Bi4SbO4Cl (C2/m)

This crystal was modelled from Bi4AsO4Cl (C2/m; itself made from Bi2O2Se by substitution) by replacing As by Sb.

PBEsol: plane-wave DFT (VASP), gave the structure
SevenNet-l3i5: machine-learned potential, relaxed for itself

Computing times, on virtual CPUs of a shared server
Method | k-points | One run
PBEsol (VASP) | 8×8×4 | 2.6 min on 6 CPUs
rSCAN (VASP) | 8×8×4 | 3.1 min on 12 CPUs
SevenNet-l3i5 | n/a | under 1 s on 1 CPU
One run is the wall time to compute the 10-atom cell from scratch, at fixed geometry with those k-points, plus any analysis of its bands, orbitals and charges, which differs between methods.

A machine-learned potential finds that this structure, once disturbed, distorts and gains at least 11 meV per atom. The density of states is a broadened average over interpolated bands, and can be 20% or more from the value at the Fermi level itself.

data_Bi4SbO4Cl
_symmetry_space_group_name_H-M 'C2/m'
_symmetry_Int_Tables_number 12
_cell_length_a 13.023
_cell_length_b 3.92
_cell_length_c 7.912
_cell_angle_alpha 90
_cell_angle_beta 106.97
_cell_angle_gamma 90
loop_
_atom_site_label
_atom_site_fract_x
_atom_site_fract_y
_atom_site_fract_z
O1 0.7475 0 0.125
O2 0.2506 0 0.3785
Cl1 0 0 0
Sb1 0 0 0.5
Bi1 0.3455 0 0.1786
Bi2 0.6449 0 0.3384

Property | Method and value
Formation energy (eV/atom) | PBEsol gives −0.983, SevenNet-l3i5 gives −0.877
Volume per atom (Å³) | PBEsol gives 19.31, SevenNet-l3i5 gives 21.41
Bulk modulus (GPa) | SevenNet-l3i5 gives 36
Density of states at E_F (states/eV per atom) | PBEsol gives 0.07

It has no band gap in PBEsol, and the states at the Fermi level are mainly Bi p and Sb p.

At 0 K, SevenNet-l3i5 finds it unstable, with imaginary vibration at the zone centre (down to 40i cm⁻¹).